Relaxed structures: KrF2

The crystal structure of KrF2 at 4 GPa was changed from I4/mmm to P42/mnm or fluorite. The composition was held, and the atoms and the lattice relaxed at 4 GPa within each structure's symmetry.

KrF2 (I4/mmm), at 4 GPa, relaxed in r2SCAN+D3(BJ) (our DFT code):
{"group": "I4/mmm", "cell": {"a": 3.819, "c": 6.355}, "sites": [["F", "4e", 0, 0, 0.2979], ["Kr", "2a", 0, 0, 0]]}

KrF2 (I4/mmm), at 4 GPa, relaxed in PBEsol+D3(BJ) (GPAW):
{"group": "I4/mmm", "cell": {"a": 3.808, "c": 6.326}, "sites": [["F", "4e", 0, 0, 0.3014], ["Kr", "2a", 0, 0, 0]]}

KrF2 (I4/mmm), at 4 GPa, relaxed in r2SCAN+D4 (our DFT code):
{"group": "I4/mmm", "cell": {"a": 3.82, "c": 6.355}, "sites": [["F", "4e", 0, 0, 0.2979], ["Kr", "2a", 0, 0, 0]]}

KrF2 (I4/mmm), at 4 GPa, relaxed in HSE06+D3(BJ) (our DFT code):
{"group": "I4/mmm", "cell": {"a": 3.87, "c": 6.348}, "sites": [["F", "4e", 0, 0, 0.2932], ["Kr", "2a", 0, 0, 0]]}

KrF2 (P42/mnm), at 4 GPa, relaxed in r2SCAN+D3(BJ) (our DFT code):
{"group": "P4_2/mnm", "cell": {"a": 4.326, "c": 5.427}, "sites": [["F", "4f", 0.192, 0.808, 0.5], ["Kr", "2a", 0, 0, 0]]}

KrF2 (P42/mnm), at 4 GPa, relaxed in rVV10 (our DFT code):
{"group": "P4_2/mnm", "cell": {"a": 4.368, "c": 5.402}, "sites": [["F", "4f", 0.188, 0.812, 0.5], ["Kr", "2a", 0, 0, 0]]}

KrF2 (P42/mnm), at 4 GPa, relaxed in PBEsol+D3(BJ) (GPAW):
{"group": "P4_2/mnm", "cell": {"a": 4.328, "c": 5.378}, "sites": [["F", "4f", 0.1899, 0.8101, 0.5], ["Kr", "2a", 0, 0, 0]]}

KrF2 (P42/mnm), at 4 GPa, relaxed in r2SCAN+D4 (our DFT code):
{"group": "P4_2/mnm", "cell": {"a": 4.327, "c": 5.429}, "sites": [["F", "4f", 0.192, 0.808, 0.5], ["Kr", "2a", 0, 0, 0]]}

KrF2 (P42/mnm), at 4 GPa, relaxed in HSE06+D3(BJ) (our DFT code):
{"group": "P4_2/mnm", "cell": {"a": 4.353, "c": 5.434}, "sites": [["F", "4f", 0.1986, 0.8014, 0.5], ["Kr", "2a", 0, 0, 0]]}

KrF2 (Fm-3m), at 4 GPa, relaxed in r2SCAN+D3(BJ) (our DFT code):
{"group": "Fm-3m", "cell": {"a": 5.83}, "sites": [["F", "8c", 0.25, 0.25, 0.25], ["Kr", "4a", 0, 0, 0]]}

KrF2 (Fm-3m), at 4 GPa, relaxed in rVV10 (our DFT code):
{"group": "Fm-3m", "cell": {"a": 5.877}, "sites": [["F", "8c", 0.25, 0.25, 0.25], ["Kr", "4a", 0, 0, 0]]}

KrF2 (Fm-3m), at 4 GPa, relaxed in PBEsol+D3(BJ) (GPAW):
{"group": "Fm-3m", "cell": {"a": 5.771}, "sites": [["F", "8c", 0.25, 0.25, 0.25], ["Kr", "4a", 0, 0, 0]]}

KrF2 (Fm-3m), at 4 GPa, relaxed in r2SCAN+D4 (our DFT code):
{"group": "Fm-3m", "cell": {"a": 5.831}, "sites": [["F", "8c", 0.25, 0.25, 0.25], ["Kr", "4a", 0, 0, 0]]}

KrF2 (Fm-3m), at 4 GPa, relaxed in HSE06+D3(BJ) (our DFT code):
{"group": "Fm-3m", "cell": {"a": 5.752}, "sites": [["F", "8c", 0.25, 0.25, 0.25], ["Kr", "4a", 0, 0, 0]]}
